Hf4Ni4PbSi3 (P-43m)

This crystal was derived from HfNiSn (F-43m) by replacing Sn by Si, then replacing 25% of the Si by Pb in an ordered pattern.

How was it computed?
The geometry is from PBEsol (VASP, 450 eV cutoff) under symmetry constraints. Values from the machine-learned potential SevenNet-0 follow a separate relaxation.

Computing times, on virtual CPUs of a shared server
Method | k-points | One run
PBEsol (VASP) | 5×5×5 | 2 min on 1 CPU
SevenNet-0 | n/a | under 1 s on 1 CPU
One run is the wall time to compute the 12-atom cell from scratch, at fixed geometry with those k-points, plus any analysis of its bands, orbitals and charges, which differs between methods.

The properties listed below are for a state with no moment on Ni. Spin-orbit coupling is left out of the properties listed below, though the crystal holds Pb.

Where are the atoms?
The crystal is cubic (P-43m). Its primitive cell in JSON:
{"lattice_angstrom": [[0.0, 5.8241, 0.0], [0.0, 0.0, 5.8241], [5.8241, 0.0, 0.0]], "species": ["Ni", "Ni", "Ni", "Ni", "Pb", "Si", "Si", "Si", "Hf", "Hf", "Hf", "Hf"], "fractional": [[0.2409, 0.2409, 0.2409], [0.2409, 0.7591, 0.7591], [0.7591, 0.2409, 0.7591], [0.7591, 0.7591, 0.2409], [0.5, 0.5, 0.5], [0.5, 0.0, 0.0], [0.0, 0.5, 0.0], [0.0, 0.0, 0.5], [0.0, 0.0, 0.0], [0.0, 0.5, 0.5], [0.5, 0.0, 0.5], [0.5, 0.5, 0.0]]}

What is known of its stability?
At 0 K, PBEsol finds no imaginary vibration at the zone centre. Its PBEsol energy of mixing from HfNiSi and HfNiPb in the F-43m structure is +40 meV/atom.

What does the calculation predict?
Band gap (eV): PBEsol gives 0.56
Formation energy (eV/atom): PBEsol gives −0.696, SevenNet-0 gives −0.606
Volume per atom (Å³): PBEsol gives 16.46, SevenNet-0 gives 17.18
Bulk modulus (GPa): SevenNet-0 gives 157

In PBEsol the gap is direct in this ordered cell; the valence edge is mainly Hf d and Ni p; the conduction edge is mainly Ni d and Hf d.